Relaxed structures: Cs2PdS2

Biaxial strain was applied to Cs2PdS2 in the (100) plane. Positive strain is tensile. The atoms and the rest of the lattice relaxed, so that the only stress is the imposed one.

Cs2PdS2 (Cmc21), relaxed in HSE06 (VASP):
{"group": "Cmc2_1", "cell": {"a": 3.706, "b": 12.722, "c": 12.842}, "sites": [["Cs", "4a", 0, 0.0818, 0.9963], ["Cs", "4a", 0, 0.3326, 0.7946], ["Pd", "4a", 0, 0.3726, 0.132], ["S", "4a", 0, 0.0592, 0.7286], ["S", "4a", 0, 0.1946, 0.535]]}

Cs2PdS2 (Cmc21), relaxed in PBEsol (Quantum ESPRESSO):
{"group": "Cmc2_1", "cell": {"a": 3.696, "b": 12.444, "c": 12.564}, "sites": [["Cs", "4a", 0, 0.0827, 0.9973], ["Cs", "4a", 0, 0.3333, 0.7941], ["Pd", "4a", 0, 0.3728, 0.1316], ["S", "4a", 0, 0.0589, 0.7297], ["S", "4a", 0, 0.1948, 0.5338]]}

Cs2PdS2 (Cmc21), -1.2% biaxial strain in the (100) plane, relaxed in HSE06 (VASP):
{"group": "Cmc2_1", "cell": {"a": 3.721, "b": 12.573, "c": 12.691}, "sites": [["Cs", "4a", 0, 0.0824, 0.9963], ["Cs", "4a", 0, 0.3334, 0.7948], ["Pd", "4a", 0, 0.3726, 0.1319], ["S", "4a", 0, 0.059, 0.7292], ["S", "4a", 0, 0.1947, 0.5344]]}

Cs2PdS2 (Cmc21), -1.2% biaxial strain in the (100) plane, relaxed in PBEsol (Quantum ESPRESSO):
{"group": "Cmc2_1", "cell": {"a": 3.714, "b": 12.294, "c": 12.414}, "sites": [["Cs", "4a", 0, 0.0836, 0.9973], ["Cs", "4a", 0, 0.3342, 0.7944], ["Pd", "4a", 0, 0.3728, 0.1315], ["S", "4a", 0, 0.0589, 0.7302], ["S", "4a", 0, 0.1947, 0.5331]]}

Cs2PdS2 (Cmc21), -1.2% biaxial strain in the (100) plane, relaxed in r2SCAN (VASP):
{"group": "Cmc2_1", "cell": {"a": 3.732, "b": 12.574, "c": 12.682}, "sites": [["Cs", "4a", 0, 0.0816, 0.9966], ["Cs", "4a", 0, 0.3327, 0.7942], ["Pd", "4a", 0, 0.3723, 0.1319], ["S", "4a", 0, 0.059, 0.7299], ["S", "4a", 0, 0.1953, 0.5339]]}

Cs2PdS2 (Cmc21), -2.4% biaxial strain in the (100) plane, relaxed in HSE06 (VASP):
{"group": "Cmc2_1", "cell": {"a": 3.737, "b": 12.421, "c": 12.537}, "sites": [["Cs", "4a", 0, 0.083, 0.9963], ["Cs", "4a", 0, 0.3342, 0.795], ["Pd", "4a", 0, 0.3724, 0.1319], ["S", "4a", 0, 0.059, 0.7296], ["S", "4a", 0, 0.1949, 0.5337]]}

Cs2PdS2 (Cmc21), -2.4% biaxial strain in the (100) plane, relaxed in PBEsol (Quantum ESPRESSO):
{"group": "Cmc2_1", "cell": {"a": 3.734, "b": 12.145, "c": 12.263}, "sites": [["Cs", "4a", 0, 0.0845, 0.9973], ["Cs", "4a", 0, 0.3352, 0.7946], ["Pd", "4a", 0, 0.3729, 0.1314], ["S", "4a", 0, 0.0588, 0.7306], ["S", "4a", 0, 0.1947, 0.5325]]}

Cs2PdS2 (Cmc21), -2.4% biaxial strain in the (100) plane, relaxed in r2SCAN (VASP):
{"group": "Cmc2_1", "cell": {"a": 3.75, "b": 12.421, "c": 12.528}, "sites": [["Cs", "4a", 0, 0.0824, 0.9967], ["Cs", "4a", 0, 0.3338, 0.7945], ["Pd", "4a", 0, 0.3721, 0.1318], ["S", "4a", 0, 0.0591, 0.7303], ["S", "4a", 0, 0.1954, 0.5332]]}

Cs2PdS2 (Cmc21), -3.6% biaxial strain in the (100) plane, relaxed in HSE06 (VASP):
{"group": "Cmc2_1", "cell": {"a": 3.755, "b": 12.268, "c": 12.383}, "sites": [["Cs", "4a", 0, 0.0837, 0.9965], ["Cs", "4a", 0, 0.3352, 0.7951], ["Pd", "4a", 0, 0.3723, 0.1318], ["S", "4a", 0, 0.0591, 0.7301], ["S", "4a", 0, 0.1951, 0.533]]}

Cs2PdS2 (Cmc21), -3.6% biaxial strain in the (100) plane, relaxed in PBEsol (Quantum ESPRESSO):
{"group": "Cmc2_1", "cell": {"a": 3.755, "b": 11.996, "c": 12.112}, "sites": [["Cs", "4a", 0, 0.0855, 0.9975], ["Cs", "4a", 0, 0.3363, 0.7949], ["Pd", "4a", 0, 0.3728, 0.1313], ["S", "4a", 0, 0.0589, 0.7309], ["S", "4a", 0, 0.1946, 0.5319]]}

Cs2PdS2 (Cmc21), -3.6% biaxial strain in the (100) plane, relaxed in r2SCAN (VASP):
{"group": "Cmc2_1", "cell": {"a": 3.77, "b": 12.268, "c": 12.374}, "sites": [["Cs", "4a", 0, 0.0831, 0.9969], ["Cs", "4a", 0, 0.335, 0.7947], ["Pd", "4a", 0, 0.3719, 0.1317], ["S", "4a", 0, 0.0594, 0.7307], ["S", "4a", 0, 0.1955, 0.5325]]}

Cs2PdS2 (Cmc21), -3.6% biaxial strain in the (100) plane, other dimensions held, relaxed in HSE06 (VASP):
{"group": "Cmc2_1", "cell": {"a": 3.707, "b": 12.268, "c": 12.383}, "sites": [["Cs", "4a", 0, 0.0827, 0.9965], ["Cs", "4a", 0, 0.3341, 0.7948], ["Pd", "4a", 0, 0.3722, 0.1319], ["S", "4a", 0, 0.0586, 0.7309], ["S", "4a", 0, 0.1956, 0.5323]]}

Cs2PdS2 (Cmc21), -3.6% biaxial strain in the (100) plane, other dimensions held, relaxed in PBEsol (Quantum ESPRESSO):
{"group": "Cmc2_1", "cell": {"a": 3.696, "b": 11.996, "c": 12.112}, "sites": [["Cs", "4a", 0, 0.0842, 0.9978], ["Cs", "4a", 0, 0.3348, 0.7943], ["Pd", "4a", 0, 0.3728, 0.1315], ["S", "4a", 0, 0.0582, 0.7322], ["S", "4a", 0, 0.1952, 0.5308]]}

Cs2PdS2 (Cmc21), -3.6% biaxial strain in the (100) plane, other dimensions held, relaxed in r2SCAN (VASP):
{"group": "Cmc2_1", "cell": {"a": 3.716, "b": 12.268, "c": 12.374}, "sites": [["Cs", "4a", 0, 0.0821, 0.997], ["Cs", "4a", 0, 0.3338, 0.7942], ["Pd", "4a", 0, 0.3719, 0.1319], ["S", "4a", 0, 0.0587, 0.7317], ["S", "4a", 0, 0.196, 0.5317]]}
